Relaxed structures: GaB2N2As

Hydrostatic pressure was applied to GaB2N2As. The atoms and the lattice relaxed at each pressure.

GaB2N2As (P3m1), unstable to distortion according to a learned potential, relaxed in PBE (VASP):
{"group": "P3m1", "cell": {"a": 3.107, "c": 7.626}, "sites": [["As", "1c", "2/3", "1/3", 0.92], ["B", "1a", 0, 0, 0.0303], ["B", "1c", "2/3", "1/3", 0.6498], ["Ga", "1b", "1/3", "2/3", 0.328], ["N", "1a", 0, 0, 0.2347], ["N", "1b", "1/3", "2/3", 0.5871]]}

GaB2N2As (P3m1), unstable to distortion according to a learned potential, relaxed in r2SCAN (VASP):
{"group": "P3m1", "cell": {"a": 3.089, "c": 7.567}, "sites": [["As", "1c", "2/3", "1/3", 0.9203], ["B", "1a", 0, 0, 0.0296], ["B", "1c", "2/3", "1/3", 0.6502], ["Ga", "1b", "1/3", "2/3", 0.3278], ["N", "1a", 0, 0, 0.2358], ["N", "1b", "1/3", "2/3", 0.5864]]}

GaB2N2As (P3m1), unstable to distortion according to a learned potential, relaxed in LDA (SIESTA):
{"group": "P3m1", "cell": {"a": 3.059, "c": 7.533}, "sites": [["As", "1c", "2/3", "1/3", 0.9196], ["B", "1a", 0, 0, 0.0309], ["B", "1c", "2/3", "1/3", 0.6483], ["Ga", "1b", "1/3", "2/3", 0.3283], ["N", "1a", 0, 0, 0.236], ["N", "1b", "1/3", "2/3", 0.587]]}

GaB2N2As (P3m1), at 2.5 GPa, relaxed in PBEsol (Quantum ESPRESSO):
{"group": "P3m1", "cell": {"a": 3.062, "c": 7.545}, "sites": [["As", "1c", "2/3", "1/3", 0.919], ["B", "1a", 0, 0, 0.0311], ["B", "1c", "2/3", "1/3", 0.6484], ["Ga", "1b", "1/3", "2/3", 0.3287], ["N", "1a", 0, 0, 0.2355], ["N", "1b", "1/3", "2/3", 0.5873]]}

GaB2N2As (P3m1), at 2.5 GPa, relaxed in PBE (VASP):
{"group": "P3m1", "cell": {"a": 3.092, "c": 7.596}, "sites": [["As", "1c", "2/3", "1/3", 0.9196], ["B", "1a", 0, 0, 0.0303], ["B", "1c", "2/3", "1/3", 0.6496], ["Ga", "1b", "1/3", "2/3", 0.3283], ["N", "1a", 0, 0, 0.2349], ["N", "1b", "1/3", "2/3", 0.5873]]}

GaB2N2As (P3m1), at 2.5 GPa, relaxed in LDA (SIESTA):
{"group": "P3m1", "cell": {"a": 3.045, "c": 7.507}, "sites": [["As", "1c", "2/3", "1/3", 0.9192], ["B", "1a", 0, 0, 0.0309], ["B", "1c", "2/3", "1/3", 0.6481], ["Ga", "1b", "1/3", "2/3", 0.3286], ["N", "1a", 0, 0, 0.236], ["N", "1b", "1/3", "2/3", 0.5872]]}

GaB2N2As (P3m1), at 5 GPa, relaxed in PBEsol (Quantum ESPRESSO):
{"group": "P3m1", "cell": {"a": 3.048, "c": 7.521}, "sites": [["As", "1c", "2/3", "1/3", 0.9186], ["B", "1a", 0, 0, 0.0311], ["B", "1c", "2/3", "1/3", 0.6482], ["Ga", "1b", "1/3", "2/3", 0.329], ["N", "1a", 0, 0, 0.2356], ["N", "1b", "1/3", "2/3", 0.5876]]}

GaB2N2As (P3m1), at 5 GPa, relaxed in PBE (VASP):
{"group": "P3m1", "cell": {"a": 3.077, "c": 7.568}, "sites": [["As", "1c", "2/3", "1/3", 0.9193], ["B", "1a", 0, 0, 0.0303], ["B", "1c", "2/3", "1/3", 0.6493], ["Ga", "1b", "1/3", "2/3", 0.3286], ["N", "1a", 0, 0, 0.235], ["N", "1b", "1/3", "2/3", 0.5876]]}

GaB2N2As (P3m1), at 5 GPa, relaxed in LDA (SIESTA):
{"group": "P3m1", "cell": {"a": 3.031, "c": 7.483}, "sites": [["As", "1c", "2/3", "1/3", 0.9188], ["B", "1a", 0, 0, 0.0309], ["B", "1c", "2/3", "1/3", 0.6478], ["Ga", "1b", "1/3", "2/3", 0.3289], ["N", "1a", 0, 0, 0.2361], ["N", "1b", "1/3", "2/3", 0.5875]]}

GaB2N2As (P3m1), at 7.5 GPa, relaxed in PBEsol (Quantum ESPRESSO):
{"group": "P3m1", "cell": {"a": 3.035, "c": 7.499}, "sites": [["As", "1c", "2/3", "1/3", 0.9182], ["B", "1a", 0, 0, 0.0312], ["B", "1c", "2/3", "1/3", 0.6479], ["Ga", "1b", "1/3", "2/3", 0.3293], ["N", "1a", 0, 0, 0.2356], ["N", "1b", "1/3", "2/3", 0.5878]]}

GaB2N2As (P3m1), at 7.5 GPa, relaxed in PBE (VASP):
{"group": "P3m1", "cell": {"a": 3.063, "c": 7.542}, "sites": [["As", "1c", "2/3", "1/3", 0.9189], ["B", "1a", 0, 0, 0.0303], ["B", "1c", "2/3", "1/3", 0.6491], ["Ga", "1b", "1/3", "2/3", 0.3288], ["N", "1a", 0, 0, 0.2351], ["N", "1b", "1/3", "2/3", 0.5878]]}

GaB2N2As (P3m1), at 7.5 GPa, relaxed in LDA (SIESTA):
{"group": "P3m1", "cell": {"a": 3.019, "c": 7.46}, "sites": [["As", "1c", "2/3", "1/3", 0.9185], ["B", "1a", 0, 0, 0.0309], ["B", "1c", "2/3", "1/3", 0.6476], ["Ga", "1b", "1/3", "2/3", 0.3292], ["N", "1a", 0, 0, 0.2361], ["N", "1b", "1/3", "2/3", 0.5877]]}

GaB2N2As (P3m1), at 10 GPa, relaxed in PBEsol (Quantum ESPRESSO):
{"group": "P3m1", "cell": {"a": 3.022, "c": 7.477}, "sites": [["As", "1c", "2/3", "1/3", 0.9178], ["B", "1a", 0, 0, 0.0312], ["B", "1c", "2/3", "1/3", 0.6477], ["Ga", "1b", "1/3", "2/3", 0.3297], ["N", "1a", 0, 0, 0.2356], ["N", "1b", "1/3", "2/3", 0.588]]}

GaB2N2As (P3m1), at 10 GPa, relaxed in PBE (VASP):
{"group": "P3m1", "cell": {"a": 3.05, "c": 7.518}, "sites": [["As", "1c", "2/3", "1/3", 0.9186], ["B", "1a", 0, 0, 0.0303], ["B", "1c", "2/3", "1/3", 0.6489], ["Ga", "1b", "1/3", "2/3", 0.3291], ["N", "1a", 0, 0, 0.2352], ["N", "1b", "1/3", "2/3", 0.588]]}

GaB2N2As (P3m1), at 10 GPa, relaxed in r2SCAN (VASP):
{"group": "P3m1", "cell": {"a": 3.037, "c": 7.469}, "sites": [["As", "1c", "2/3", "1/3", 0.9191], ["B", "1a", 0, 0, 0.0296], ["B", "1c", "2/3", "1/3", 0.6494], ["Ga", "1b", "1/3", "2/3", 0.3285], ["N", "1a", 0, 0, 0.2361], ["N", "1b", "1/3", "2/3", 0.5873]]}

GaB2N2As (P3m1), at 10 GPa, relaxed in LDA (SIESTA):
{"group": "P3m1", "cell": {"a": 3.007, "c": 7.438}, "sites": [["As", "1c", "2/3", "1/3", 0.9181], ["B", "1a", 0, 0, 0.0309], ["B", "1c", "2/3", "1/3", 0.6474], ["Ga", "1b", "1/3", "2/3", 0.3295], ["N", "1a", 0, 0, 0.2362], ["N", "1b", "1/3", "2/3", 0.5879]]}
